Relaxed structures: Ta2O5

In Ta2O5, one O atom in 20 (site 1 of 3) was replaced by H, N or P. All runs used one cell of 28 atoms, in which the atoms and the lattice relaxed.

H substituting for O (site 1 of 3) in Ta2O5 (Cmmm), 1 in 20, relaxed in PBEsol (VASP):
28
Lattice="0 -7.7205 0 1.9696 -3.8603 6.4828 -7.6723 3.8603 0.0588" pbc="T T T"
O -0.948 -3.815 0.819
O -0.948 -0.045 0.819
O -4.795 -3.879 0.863
O -4.795 0.019 0.863
O -2.825 -5.79 1.256
O -6.732 -1.93 1.291
Ta -6.698 -3.858 1.412
Ta -2.871 -3.859 1.367
O -2.89 -1.93 1.365
Ta -6.698 -0.002 1.412
Ta -2.871 -0.002 1.367
O -6.701 1.93 1.545
O -2.863 -7.678 3.26
O 0.998 -7.564 3.283
O 0.998 -4.017 3.283
O -2.863 -3.902 3.26
O 1.024 -9.651 5.137
Ta 1.002 -7.751 5.151
Ta -2.84 -7.72 5.162
O -2.942 -5.79 5.232
Ta -2.84 -3.861 5.162
Ta 1.002 -3.83 5.151
O -2.74 -1.93 5.169
H 0.996 -5.79 5.304
O -0.892 -7.623 5.616
O -0.892 -3.958 5.616
O -4.772 -3.733 5.679
O -4.772 -0.127 5.679

N substituting for O (site 1 of 3) in Ta2O5 (Cmmm), 1 in 20, spin-polarized, relaxed in PBEsol (VASP):
28
Lattice="0 -7.7275 0 2.1103 -3.8638 6.5327 -7.6872 3.8638 -0.1017" pbc="T T T"
O -4.813 -3.866 0.815
O -0.977 -3.871 0.793
O -4.813 0.002 0.815
O -0.977 0.008 0.793
O -6.721 -1.932 1.232
O -2.873 -5.796 1.277
Ta -6.765 -3.863 1.273
Ta -2.907 -3.863 1.329
O -2.869 -1.932 1.291
Ta -6.765 0 1.273
Ta -2.907 -0.001 1.329
O -6.724 1.932 1.266
O -2.853 -3.87 3.234
O -2.853 0.006 3.234
O 0.786 -7.713 3.271
O 0.786 -3.878 3.271
N 1.489 -5.796 5.022
O 1.423 -9.659 5.079
Ta -2.71 -7.729 5.131
Ta -2.71 -3.862 5.131
Ta 1.131 -7.747 5.155
O -2.621 -5.796 5.175
Ta 1.131 -3.844 5.155
O -2.581 -1.932 5.163
O -4.591 -7.752 5.642
O -4.591 -3.839 5.642
O -0.757 -7.714 5.673
O -0.757 -3.877 5.673

P substituting for O (site 1 of 3) in Ta2O5 (Cmmm), 1 in 20, relaxed in PBEsol (VASP):
28
Lattice="-0.0078 -7.9235 -0.0053 2.0592 -3.9553 6.4632 -7.7372 3.9541 -0.0258" pbc="T T T"
O -7.09 1.973 0.622
O -4.873 -3.998 0.838
O -4.874 0.03 0.831
O -0.998 -7.785 0.906
O -1.003 -4.096 0.909
Ta -6.815 -3.855 1.247
Ta -6.814 -0.11 1.247
O -2.995 -5.927 1.299
Ta -2.935 -3.878 1.329
O -2.906 -1.968 1.257
Ta -2.932 0.102 1.331
O -6.73 -1.985 1.477
O 0.957 -8.127 3.168
O -2.917 -3.945 3.218
O 0.964 -3.756 3.168
O -2.909 -0.012 3.216
Ta 1.015 -8.087 5.068
Ta -2.813 -8.015 5.105
O -2.64 -5.961 5.096
Ta -2.8 -4.085 5.107
Ta 1.026 -3.793 5.068
O -2.87 -1.992 5.145
O 1.192 -9.902 5.398
O -0.861 -7.951 5.562
O -4.688 -7.656 5.63
O -4.697 -4.243 5.635
O -0.849 -3.928 5.564
P 1.813 -5.94 5.7
